Relaxed structures: GeSi2O6

Biaxial strain was applied to GeSi2O6 in the (100) plane. Positive strain is tensile. Indices refer to the conventional cell of the ordered crystal (C222). On the hexagonal axes of the simpler crystal in which Si and Ge aren't told apart, (100) is of the type {11-20}. The atoms and the rest of the lattice relaxed, so that the only stress is the imposed one.

GeSi2O6 (C222), +1.2% biaxial strain in the (100) plane, relaxed in PBEsol (VASP):
{"group": "C222", "cell": {"a": 5.083, "b": 9.157, "c": 5.737}, "sites": [["Ge", "2b", 0, 0.5, 0], ["O", "4h", 0, 0.2164, 0.5], ["O", "8l", 0.2047, 0.3937, 0.1728], ["Si", "4k", 0.25, 0.25, 0.3342]]}

GeSi2O6 (C222), +2.4% biaxial strain in the (100) plane, relaxed in PBEsol (VASP):
{"group": "C222", "cell": {"a": 5.023, "b": 9.266, "c": 5.805}, "sites": [["Ge", "2b", 0, 0.5, 0], ["O", "4h", 0, 0.2154, 0.5], ["O", "8l", 0.202, 0.3921, 0.1725], ["Si", "4k", 0.25, 0.25, 0.3328]]}

GeSi2O6 (C222), +3.6% biaxial strain in the (100) plane, relaxed in PBEsol (VASP):
{"group": "C222", "cell": {"a": 4.962, "b": 9.375, "c": 5.873}, "sites": [["Ge", "2b", 0, 0.5, 0], ["O", "4h", 0, 0.2143, 0.5], ["O", "8l", 0.1991, 0.3907, 0.1725], ["Si", "4k", 0.25, 0.25, 0.3317]]}

GeSi2O6 (C222), +3.6% biaxial strain in the (100) plane, other dimensions held, relaxed in PBEsol (VASP):
{"group": "C222", "cell": {"a": 5.143, "b": 9.375, "c": 5.873}, "sites": [["Ge", "2b", 0, 0.5, 0], ["O", "4h", 0, 0.2183, 0.5], ["O", "8l", 0.1945, 0.3904, 0.1738], ["Si", "4k", 0.25, 0.25, 0.3348]]}
